Relaxed structures: AgCoCl3

Sheets with different numbers of (010) layers were taken from layered AgCoCl3, stacked as in the bulk. Indices refer to the conventional cell of the ordered crystal (Cmc21). Each sheet stands free in vacuum, and its atoms and in-plane lattice relaxed.

AgCoCl3 (Cmc21), spin-polarized, not the ground state, relaxed in rVV10 (our DFT code):
{"group": "Cmc2_1", "cell": {"a": 3.771, "b": 20.081, "c": 6.322}, "sites": [["Ag", "4a", 0, 0.1747, 0.4907], ["Cl", "4a", 0, 0.0509, 0.16], ["Cl", "4a", 0, 0.2929, 0.6839], ["Cl", "4a", 0, 0.3982, 0.1793], ["Co", "4a", 0, 0.3966, 0.5336]]}

AgCoCl3 (Cmc21), spin-polarized, not the ground state, relaxed in r2SCAN+D3(BJ) (our DFT code):
{"group": "Cmc2_1", "cell": {"a": 3.749, "b": 20.043, "c": 6.266}, "sites": [["Ag", "4a", 0, 0.1743, 0.0151], ["Cl", "4a", 0, 0.0537, 0.3368], ["Cl", "4a", 0, 0.2912, 0.8165], ["Cl", "4a", 0, 0.3958, 0.3195], ["Co", "4a", 0, 0.3945, 0.9645]]}

A sheet of AgCoCl3 (Cmc21), 1 layer, spin-polarized, not the ground state, relaxed in HSE06+D3 (VASP):
10
Lattice="6.3383 0 0 0 3.7837 0 0 0 20.9942" pbc="T T F"
Cl 5.425 0 6.383
Co 6.148 1.892 7.478
Cl 2.053 1.892 7.595
Ag 3.126 0 9.11
Cl 5.131 1.892 9.536
Cl 1.962 0 11.458
Ag 6.296 1.892 11.884
Cl 5.222 0 13.399
Co 2.979 0 13.516
Cl 2.256 1.892 14.612

A sheet of AgCoCl3 (Cmc21), 1 layer, spin-polarized, not the ground state, relaxed in rVV10 (our DFT code):
10
Lattice="6.2999 0 0 0 3.745 0 0 0 20.9942" pbc="T T F"
Cl 5.303 0 6.434
Cl 2.035 1.872 7.482
Co 6.095 1.872 7.508
Ag 3.17 0 9.014
Cl 5.147 1.872 9.596
Cl 1.997 0 11.398
Ag 0.02 1.872 11.981
Co 2.945 0 13.486
Cl 5.185 0 13.512
Cl 2.153 1.872 14.561

A sheet of AgCoCl3 (Cmc21), 1 layer, spin-polarized, not the ground state, relaxed in r2SCAN+D3(BJ) (our DFT code):
10
Lattice="6.2532 0 0 0 3.7288 0 0 0 20.9942" pbc="T T F"
Cl 5.249 0 6.502
Cl 2.009 1.864 7.546
Co 6.036 1.864 7.565
Ag 3.188 0 9.004
Cl 5.107 1.864 9.638
Cl 1.981 0 11.357
Ag 0.062 1.864 11.99
Co 2.91 0 13.429
Cl 5.136 0 13.449
Cl 2.122 1.864 14.492

A sheet of AgCoCl3 (Cmc21), 2 layers, spin-polarized, not the ground state, relaxed in HSE06+D3 (VASP):
20
Lattice="6.3543 0 0 0 3.7875 0 0 0 31.0344" pbc="T T F"
Cl 5.456 0 6.247
Co 6.178 1.894 7.342
Cl 2.067 1.894 7.451
Ag 3.153 0 8.954
Cl 5.15 1.894 9.394
Cl 1.954 0 11.287
Ag 6.315 1.894 11.748
Cl 5.216 0 13.232
Co 2.974 0 13.34
Cl 2.238 1.894 14.419
Cl 5.415 1.894 16.616
Co 6.151 0 17.694
Cl 2.038 0 17.802
Ag 3.138 1.894 19.286
Cl 5.131 0 19.747
Cl 1.973 1.894 21.641
Ag 6.33 0 22.081
Cl 5.244 1.894 23.583
Co 3.001 1.894 23.693
Cl 2.279 0 24.788

A sheet of AgCoCl3 (Cmc21), 2 layers, spin-polarized, not the ground state, relaxed in rVV10 (our DFT code):
20
Lattice="6.3017 0 0 0 3.7541 0 0 0 31.0344" pbc="T T F"
Cl 5.317 0 6.403
Cl 2.045 1.877 7.444
Co 6.107 1.877 7.475
Ag 3.189 0 8.964
Cl 5.156 1.877 9.561
Cl 1.992 0 11.34
Ag 0.028 1.877 11.952
Co 2.93 0 13.43
Cl 5.17 0 13.453
Cl 2.128 1.877 14.489
Cl 5.279 1.877 16.546
Cl 2.019 0 17.582
Co 6.081 0 17.605
Ag 3.179 1.877 19.083
Cl 5.143 0 19.695
Cl 2.005 1.877 21.473
Ag 0.038 0 22.07
Co 2.956 1.877 23.559
Cl 5.196 1.877 23.591
Cl 2.166 0 24.631

A sheet of AgCoCl3 (Cmc21), 2 layers, spin-polarized, not the ground state, relaxed in r2SCAN+D3(BJ) (our DFT code):
20
Lattice="6.2503 0 0 0 3.7344 0 0 0 31.0344" pbc="T T F"
Cl 5.256 0 6.476
Cl 2.018 1.867 7.513
Co 6.043 1.867 7.537
Ag 3.201 0 8.966
Cl 5.114 1.867 9.61
Cl 1.977 0 11.311
Ag 0.067 1.867 11.971
Co 2.895 0 13.387
Cl 5.12 0 13.405
Cl 2.093 1.867 14.43
Cl 5.218 1.867 16.604
Cl 1.995 0 17.629
Co 6.02 0 17.647
Ag 3.192 1.867 19.064
Cl 5.102 0 19.723
Cl 1.988 1.867 21.425
Ag 0.076 0 22.069
Co 2.918 1.867 23.497
Cl 5.144 1.867 23.522
Cl 2.131 0 24.558
